Tetragonal Sc4NiIr3 from first principles

Sc4NiIr3 was built from Sc4RuIr3 (I4/mmm) by replacing Ru by Ni.

We optimised the atoms and lattice with plane-wave r2SCAN in our DFT code, keeping the symmetry. For comparison we relaxed it with PBEsol (our DFT code).

Computing times, on virtual CPUs of a shared AMD EPYC server
Method | k-points | One run
r2SCAN (our DFT code) | 9×9×9 | 50 s on 1 CPU
PBEsol (our DFT code) | 9×9×9 | 44 s on 1 CPU
r2SCAN+rVV10 (VASP) | 9×9×9 | not given
HLE17 (VASP) | 9×9×9 | not given
HSE06 (our DFT code) | 7×7×7 | 62 s on 8 CPUs
PBEsol+DMFT (w2dynamics) | 8×8×8 | not given
One run is the wall time to compute the 8-atom cell from scratch, at fixed geometry with those k-points, plus any analysis of its bands, orbitals and charges, which differs between methods. DMFT's k-points and times are for primitive cells, which can have fewer atoms, and one run covers its bands and all the iterations of its loop.

The properties listed below are for a state with no moment on Ni. The resistivity is only the part that phonons cause in a perfect, ordered crystal, by the Boltzmann equation with harmonic phonons and no thermal expansion. In tests, half of 74 compounds measured 1.1 to 2 times r2SCAN's value, or 1.2 to 2.1 times PBEsol's, in part from their defects. A quarter measured more, carbides often several times as much, and a few about a third less than was computed. Spin-orbit coupling is left out, and can matter with Ir: in tests with Ta, W, Re, Ir and Pt, leaving it out put the resistivity 4 to 36% low. The mean over directions is the inverse of the mean conductivity, and is near a polycrystal's value.

Method | Formation energy (eV/atom) | Volume per atom (Å³) | Resistivity from phonons at 300 K (mean over directions), in μΩ cm | Bulk modulus (GPa)
r2SCAN | −0.987 | 16.38 | 8.67 | n/a
PBEsol | −0.889 | 16.02 | 8.75 | 165

It has no band gap in r2SCAN. It has none in HSE06 either. Dynamical mean-field theory (PBEsol+DMFT in w2dynamics; U = 8.5 eV and J = 0.93 eV on Ni d) describes the paramagnet at 600 K. Such results depend on U and J. The paramagnet is a Fermi liquid. It has a mass enhancement of 1.1 and no large unscreened d moment.

At 0 K, r2SCAN finds no imaginary vibration in a supercell of 216 atoms.

data_Sc4NiIr3
_symmetry_space_group_name_H-M 'I4/mmm'
_symmetry_Int_Tables_number 139
_cell_length_a 4.481
_cell_length_b 4.481
_cell_length_c 13.049
_cell_angle_alpha 90
_cell_angle_beta 90
_cell_angle_gamma 90
loop_
_atom_site_label
_atom_site_fract_x
_atom_site_fract_y
_atom_site_fract_z
Sc1 0 0.5 0.124
Ni1 0 0 0
Ir1 0 0 0.5
Ir2 0 0 0.2494